Magnetic moments of KNaMnO2 (Cccm)

The starting structure is Materials Project mp-559242.

Method
VASP relaxed the atoms and the lattice in PBE+U, with PBE PAW potentials (O, Na_pv, K_sv, Mn_pv), a 520 eV cutoff, Gaussian smearing of 0.05 eV, U = 3.9 eV on Mn d and 3×3×3 k-points along the computed cell's own vectors. r2SCAN was run once at that geometry, with no U, from the same starting spins. The spins are collinear and spin–orbit coupling is left out, so no moment has an orbital part. An atom's moment is the part within a sphere round it, so the atoms' moments needn't add up to the cell's. In a test, such moments on V to Ni lay typically 0.2 to 0.4 μB from measured ordered moments. In a test, a search of spin orders like the one below ended with antiparallel spins for three in four known antiferromagnets, and with parallel ones for seven in eight ferromagnets.

Computing times, on virtual CPUs of a shared Intel Xeon server
Method | k-points | Work | Runs | Total CPU time
PBE+U (VASP) | 3×3×3 | 1 cell of 20 atoms, relaxed | 8 | 51 min
r2SCAN (VASP) | 3×3×3 | 1 cell of 20 atoms, fixed geometry | 1 | 16 min
A total includes any relaxation, mostly from another method's geometry, and further runs for band edges, spin states, other properties or references, whose cells and meshes can differ.

The PBE+U formation energy is against the pure elements, each relaxed by the same method but with no U on Mn. It includes the fitted corrections of Wang et al. (2021) that the Materials Project uses: −0.687 eV for each O and −1.668 eV for each Mn. In a test on known compounds, such values lay typically 0.05 eV per atom from measured enthalpies, and over 0.18 in one case of ten. It doesn't show whether the crystal is stable against other compounds.

Results
Property | Method and value
Net spin moment of the 20-atom cell | PBE+U gives 0.00 μB, r2SCAN gives 0.00 μB
Formation energy | PBE+U gives −1.691 eV/atom
Volume | PBE+U gives 16.35 Å³ per atom

In PBE+U the state given has antiparallel spins that cancel, and a gap at the computed k-points. Its spins started with sizes of 5 μB on Mn. The crystal was first relaxed from a start with parallel spins, and two other patterns of signs were then tried at that geometry. The lower lay 88 meV per atom of Mn below the first state, so it was relaxed in its turn and is the one given. The first had parallel spins, with a net moment of 20.00 μB for this cell. An order that wasn't tried may lie lower. The relaxation kept the symmetry of the atoms and their starting spins. Any distortions of under 0.02 Å were then averaged out.

Structure
The crystal is orthorhombic (Cccm). Its 20-atom cell in JSON:
{"lattice_angstrom": [[4.729, -4.9157, 0.0], [4.729, 4.9157, 0.0], [0.0, 0.0, 7.0344]], "species": ["O", "O", "O", "O", "O", "O", "O", "O", "Na", "Na", "Na", "Na", "K", "K", "K", "K", "Mn", "Mn", "Mn", "Mn"], "fractional": [[0.1968, 0.8032, 0.75], [0.1968, 0.8032, 0.25], [0.8032, 0.1968, 0.25], [0.8032, 0.1968, 0.75], [0.6348, 0.8066, 0.5], [0.3652, 0.1934, 0.5], [0.8066, 0.6348, 0.0], [0.1934, 0.3652, 0.0], [0.8506, 0.8506, 0.25], [0.1494, 0.1494, 0.25], [0.8506, 0.8506, 0.75], [0.1494, 0.1494, 0.75], [0.5, 0.0, 0.0], [0.0, 0.5, 0.5], [0.5, 0.5, 0.25], [0.5, 0.5, 0.75], [0.3396, 0.876, 0.5], [0.876, 0.3396, 0.0], [0.6604, 0.124, 0.5], [0.124, 0.6604, 0.0]]}

Spin moments in μB, in the same order of atoms:
PBE+U: 0.00 0.00 0.00 0.00 0.00 0.00 0.00 0.00 0.00 0.00 0.00 0.00 0.00 0.00 0.00 0.00 4.47 4.47 −4.47 −4.47
r2SCAN: 0.00 0.00 0.00 0.00 0.00 0.00 0.00 0.00 0.00 0.00 0.00 0.00 0.00 0.00 0.00 0.00 4.30 4.30 −4.30 −4.30